Computed properties of K5AuBi2 (R-3m)

The starting structure is a calculated one from the Open Quantum Materials Database.

How was it computed?
HSE06: hybrid DFT (VASP), gave the structure
r2SCAN: meta-GGA DFT (VASP), relaxed for itself
MACE-MPA-0: machine-learned potential, relaxed for itself

Computing times, on virtual CPUs of a shared AMD EPYC server
Method | k-points | One run
HSE06 (VASP) | 2×2×2 | not given
r2SCAN (VASP) | 5×5×5 | not given
rSCAN (GPAW) | 5×5×5 | 13 min on 4 CPUs
TASK (GPAW) | 5×5×5 | 16 min on 2 CPUs
revM11 (VASP) | 3×3×3 | not given
MACE-MPA-0 | n/a | under 1 s on 1 CPU
One run is the wall time to compute the 8-atom cell from scratch, at fixed geometry with those k-points, plus any analysis of its bands, orbitals and charges, which differs between methods. Semilocal runs correct the energies, forces and stresses of HSE06 (VASP) for a coarse k-mesh, and a single run's time leaves them out.

Spin-orbit coupling is left out of the properties listed below, though the crystal holds Bi. The HSE06 k-mesh is coarse, which can put its gap about 0.1 eV off.

What does the calculation predict?
Property | Method and value
Band gap (eV) | HSE06 gives 0.78, r2SCAN gives 0.74
Formation energy (eV/atom) | HSE06 gives −0.463, r2SCAN gives −0.532, MACE-MPA-0 gives −0.418
Volume per atom (Å³) | HSE06 gives 39.19, r2SCAN gives 38.57, MACE-MPA-0 gives 39.20
Bulk modulus (GPa) | HSE06 gives 15, r2SCAN gives 16, MACE-MPA-0 gives 15

In HSE06 the gap is indirect; the valence edge is mainly Bi p; the conduction edge is mainly Bi s and Au d. revM11 typically makes a semiconductor's gap 4.3 eV too wide. The hybrid revM11 in the program VASP disagrees on the band gap, giving 4.38 eV. TASK in the program GPAW disagrees on the band gap, giving 1.91 eV.

What is known of its stability?
At 0 K, PBEsol in the program VASP finds no imaginary vibration at the zone centre.

Where are the atoms?
data_K5AuBi2
_symmetry_space_group_name_H-M 'R-3m'
_symmetry_Int_Tables_number 166
_cell_length_a 6.065
_cell_length_b 6.065
_cell_length_c 29.523
_cell_angle_alpha 90
_cell_angle_beta 90
_cell_angle_gamma 120
loop_
_atom_site_label
_atom_site_fract_x
_atom_site_fract_y
_atom_site_fract_z
K1 0 0 0
K2 0 0 0.1316
K3 0 0 0.2823
Au1 0 0 0.5
Bi1 0 0 0.4073